Relaxed structures: TiGeO4

In TiGeO4, every Ti atom was replaced by Zr or Hf. Each began in the structure of TiGeO4, and the atoms and the lattice relaxed within its symmetry.

TiGeO4 (C2221), relaxed in PBEsol (VASP):
{"group": "C222_1", "cell": {"a": 7.925, "b": 7.932, "c": 7.814}, "sites": [["Ge", "4b", 0, 0.2092, 0.75], ["O", "8c", 0.0781, 0.3339, 0.5844], ["O", "8c", 0.1604, 0.0812, 0.8303], ["Ti", "4a", 0.2096, 0.5, 0.5]]}

HfGeO4 (C2221), relaxed in PBEsol (VASP):
{"group": "C222_1", "cell": {"a": 8.447, "b": 8.448, "c": 8.448}, "sites": [["Ge", "4b", 0, 0.2468, 0.75], ["Hf", "4a", 0.2468, 0.5, 0.5], ["O", "8c", 0.1154, 0.3655, 0.6278], ["O", "8c", 0.1221, 0.1279, 0.8654]]}

ZrGeO4 (C2221), held on the lattice of TiGeO4, relaxed in PBEsol (VASP):
{"group": "C222_1", "cell": {"a": 7.925, "b": 7.932, "c": 7.813}, "sites": [["Ge", "4b", 0, 0.1857, 0.75], ["O", "8c", 0.0468, 0.3117, 0.573], ["O", "8c", 0.1728, 0.061, 0.8045], ["Zr", "4a", 0.188, 0.5, 0.5]]}
